Relaxed structures: LaNbO4

In LaNbO4, every O atom was replaced by S or Se. Each began in the structure of LaNbO4, and the atoms and the lattice relaxed within its symmetry.

LaNbS4 (P2/c), relaxed in PBEsol:
{"group": "P2/c", "cell": {"a": 6.379, "b": 6.651, "c": 6.627, "beta": 104.17}, "sites": [["La", "2e", 0, 0.2515, 0.75], ["Nb", "2f", 0.5, 0.3286, 0.25], ["S", "4g", 0.2381, 0.0873, 0.138], ["S", "4g", 0.2745, 0.4284, 0.4942]]}

LaNbSe4 (P2/c), relaxed in PBEsol:
{"group": "P2/c", "cell": {"a": 6.664, "b": 6.943, "c": 6.937, "beta": 105.09}, "sites": [["La", "2e", 0, 0.2545, 0.75], ["Nb", "2f", 0.5, 0.3282, 0.25], ["Se", "4g", 0.235, 0.0826, 0.1389], ["Se", "4g", 0.2733, 0.4243, 0.4945]]}
